Relaxed structures: LaMn2Ge2

Shear strain was applied to LaMn2Ge2 between [001] and [100]. The strain is the decrease of the right angle between them, in hundredths of a radian. Indices refer to the conventional cell of the ordered crystal (I4/mmm). Only the atoms relaxed in the strained cells.

LaMn2Ge2 (I4/mmm), +1.12% shear strain between [001] and [100], spin-polarized, relaxed in PBE (GPAW):
{"group": "C2/m", "cell": {"a": 11.801, "b": 4.056, "c": 4.056, "beta": 109.46}, "sites": [["Ge", "4i", 0.1269, 0.5, 0.6268], ["La", "2a", 0, 0, 0], ["Mn", "4i", 0.25, 0, 0.7522]]}

LaMn2Ge2 (I4/mmm), +2.25% shear strain between [001] and [100], spin-polarized, relaxed in PBE (GPAW):
{"group": "C2/m", "cell": {"a": 11.758, "b": 4.056, "c": 4.056, "beta": 108.88}, "sites": [["Ge", "4i", 0.127, 0.5, 0.6266], ["La", "2a", 0, 0, 0], ["Mn", "4i", 0.25, 0, 0.7544]]}

LaMn2Ge2 (I4/mmm), +3.38% shear strain between [001] and [100], spin-polarized, relaxed in PBE (GPAW):
{"group": "C2/m", "cell": {"a": 11.716, "b": 4.056, "c": 4.056, "beta": 108.31}, "sites": [["Ge", "4i", 0.127, 0.5, 0.6264], ["La", "2a", 0, 0, 0], ["Mn", "4i", 0.25, 0, 0.7567]]}
